Computed properties of Ge2BiSbTe6 (Cm)

This crystal was derived from GeBiTe3 (C2/m) by replacing 50% of the Bi by Sb in an ordered pattern.

We optimised the atoms and lattice with plane-wave PBEsol in VASP, keeping the symmetry. We then ran TASK (VASP) on the result. For comparison we relaxed it with the machine-learned potential PET-OMat-S.

Computing times, on virtual CPUs of a shared Intel Xeon server
Method | k-points | One run
PBEsol (VASP) | 8×5×8 | 3.5 min on 4 CPUs
r2SCAN (VASP) | 8×5×8 | 5.2 min on 8 CPUs
TASK (VASP) | 8×5×8 | 4.1 min on 8 CPUs
HSE06 (VASP) | 4×3×4 | 43 min on 16 CPUs
PET-OMat-S | n/a | under 1 s on 1 CPU
One run is the wall time to compute the 10-atom cell from scratch, at fixed geometry with those k-points, plus any analysis of its bands, orbitals and charges, which differs between methods.

TASK is a meta-GGA for band gaps, whose exchange depends strongly on the kinetic energy density, with LDA correlation. The density of states is a broadened average over interpolated bands, and can be 20% or more from the value at the Fermi level itself.

data_Ge2BiSbTe6
_symmetry_space_group_name_H-M 'Cm'
_symmetry_Int_Tables_number 8
_cell_length_a 23.331
_cell_length_b 4.158
_cell_length_c 6.064
_cell_angle_alpha 90
_cell_angle_beta 90.2
_cell_angle_gamma 90
loop_
_atom_site_label
_atom_site_fract_x
_atom_site_fract_y
_atom_site_fract_z
Ge1 0.2967 0 0.7391
Ge2 0.7011 0 0.2654
Te1 0.1144 0 0.2519
Te2 0.8837 0 0.7475
Te3 0.2923 0 0.2483
Te4 0.705 0 0.7474
Te5 0.495 0 0.2499
Te6 0.5102 0 0.7504
Sb1 0.1034 0 0.7519
Bi1 0.8982 0 0.2481

At 0 K, PET-OMat-S finds no imaginary vibration in a supercell of 80 atoms.

Property | Method and value
Formation energy (eV/atom) | PBEsol gives −0.086, PET-OMat-S gives −0.102
Volume per atom (Å³) | PBEsol gives 29.41, PET-OMat-S gives 31.89
Bulk modulus (GPa) | PET-OMat-S gives 30
Density of states within 0.4 eV of E_F (states/eV per atom) | PBEsol gives 0.37, TASK gives 0.30

It has no band gap in PBEsol, and the states at the Fermi level are mainly Te p.